Relaxed structures: Nb2WVO8

In Nb2WVO8, every V atom was replaced by Ti, Mo or Hf. Each began in the structure of Nb2WVO8, and the atoms and the lattice relaxed within its symmetry.

Nb2WHfO8 (C2/m), held on the lattice of Nb2WVO8, relaxed in PBE:
{"group": "C2/m", "cell": {"a": 9.713, "b": 5.857, "c": 4.841, "beta": 90.41}, "sites": [["Hf", "2d", 0, 0.5, 0.5], ["Nb", "4e", 0.25, 0.25, 0], ["O", "4i", 0.148, 0, 0.2254], ["O", "4i", 0.1491, 0.5, 0.2079], ["O", "8j", 0.1004, 0.2361, 0.7169], ["W", "2c", 0, 0, 0.5]]}
